Crystal record: LaRu2CP (Cmcm)

LaRu2CP was built from CeRu2CP (Cmcm) by replacing Ce by Nd, then replacing Nd by La.

How was it computed?
Structure relaxed by PBEsol in the program VASP. Relaxed separately: the machine-learned potential SevenNet-0.

Computing times, on virtual CPUs of a shared Intel Xeon server
Method | k-points | One run
PBEsol (VASP) | 9×9×4 | not given
r2SCAN (VASP) | 9×9×4 | not given
OFR2 (VASP) | 9×9×4 | not given
SevenNet-0 | n/a | under 1 s on 1 CPU
PBEsol+DMFT (w2dynamics) | 10×10×6 | 13 min on 8 CPUs
One run is the wall time to compute the 10-atom cell from scratch, at fixed geometry with those k-points, plus any analysis of its bands, orbitals and charges, which differs between methods. DMFT's k-points and times are for primitive cells, which can have fewer atoms, and one run covers its bands and all the iterations of its loop.

The formation energy's elemental references include diamond-cubic C and orthorhombic P. The density of states is a broadened average over interpolated bands, and can be 20% or more from the value at the Fermi level itself.

Where are the atoms?
{"space_group": "Cmcm (No. 63)", "abc_angstrom": [3.923, 10.915, 7.115], "angles": [90, 90, 90], "sites": [["C", "4a", 0, 0, 0], ["P", "4c", 0, 0.2712, 0.25], ["Ru", "8f", 0, 0.1676, 0.5558], ["La", "4c", 0, 0.5487, 0.25]]}

What is known of its stability?
At 0 K, SevenNet-0 finds no imaginary vibration in a supercell of 80 atoms.

What does the calculation predict?
Formation energy (eV/atom): PBEsol gives −0.670, SevenNet-0 gives −0.677
Volume per atom (Å³): PBEsol gives 15.23, SevenNet-0 gives 15.80
Bulk modulus (GPa): SevenNet-0 gives 169
Density of states at E_F (states/eV per atom): PBEsol gives 0.35

It has no band gap in PBEsol, and the states at the Fermi level are mainly Ru d. Dynamical mean-field theory (PBEsol+DMFT in w2dynamics; U = 4.7 eV and J = 0.62 eV on Ru d; a static U of 2 eV on P p; no 4f states) describes the paramagnet at 600 K. Such results depend on U and J, and some true Mott insulators stay metals. The paramagnet is a Fermi liquid. It has a mass enhancement of 1.1 and no large unscreened d moment.